Cu2MnAlO4 (P-3m1)

Cu2MnAlO4 was derived from Cu2FeAlO4 (P-3m1) by replacing Fe by Mn.

We optimised the atoms and lattice with plane-wave r2SCAN in VASP, keeping the symmetry. For comparison we relaxed it with PBEsol (VASP) and the machine-learned potential CHGNet 0.3.0.

Computing times, on virtual CPUs of a shared Intel Xeon server
Method | k-points | One run
r2SCAN (VASP) | 16×16×4 | not given
r2SCAN (GPAW) | 16×16×4 | 6.4 min on 8 CPUs
PBEsol (VASP) | 16×16×4 | not given
MS-PBEl (VASP) | 16×16×4 | not given
HSE06 (VASP) | 9×9×2 | not given
CHGNet 0.3.0 | n/a | under 1 s on 1 CPU
PBEsol+DMFT (w2dynamics) | 20×20×4 | not given
One run is the wall time to compute the 8-atom cell from scratch, at fixed geometry with those k-points, plus any analysis of its bands, orbitals and charges, which differs between methods. DMFT's k-points and times are for primitive cells, which can have fewer atoms, and one run covers its bands and all the iterations of its loop.

A machine-learned potential finds that this structure, once disturbed, distorts and gains at least 13 meV per atom. r2SCAN tends to overstate a metal's moments. The formation energy's elemental references include antiferromagnetic fcc Mn. The density of states is a broadened average over interpolated bands, and can be 20% or more from the value at the Fermi level itself. Bulk Cu2MnAlO4 was computed with parallel spins. At its relaxed geometry under PBEsol, the lower of two antiparallel starts ends within 15 meV per magnetic atom, so the true order is left open. That test may not hold for r2SCAN, which finds much larger moments.

The crystal is trigonal (P-3m1). Its primitive cell in fractional coordinates:
a, b, c = 2.93, 2.93, 11.4 Å; α, β, γ = 90°, 90°, 120°
O 0.3333 0.6667 0.0928
O 0.6667 0.3333 0.9072
O 0.3333 0.6667 0.4176
O 0.6667 0.3333 0.5824
Al 0 0 0.5
Mn 0 0 0
Cu 0.3333 0.6667 0.2538
Cu 0.6667 0.3333 0.7462

Method | Formation energy (eV/atom) | Spin moment per atom (μB) | Volume per atom (Å³) | Density of states at E_F (states/eV per atom)
r2SCAN | −1.901 | 0.50 | 10.60 | 0.26
PBEsol | n/a | 0.25 | n/a | 0.22
CHGNet 0.3.0 | n/a | n/a | 10.95 | n/a

It has no band gap in r2SCAN, and the states at the Fermi level are mainly Mn d and O p. Dynamical mean-field theory (PBEsol+DMFT in w2dynamics; U = 6.8 eV and J = 0.76 eV on Mn d; a static U of 8 eV on O p) describes the paramagnet at 600 K. Such results depend on U and J, and a gap is typically 0.6 eV off. The paramagnet is an insulator, whose states are 53% Mn d just below the gap and 70% just above. It has a gap of about 0.4 eV and unscreened d moments of up to 3.9 μB.

At 0 K, CHGNet 0.3.0 finds it unstable, with imaginary vibration at the zone centre (down to 524i cm⁻¹).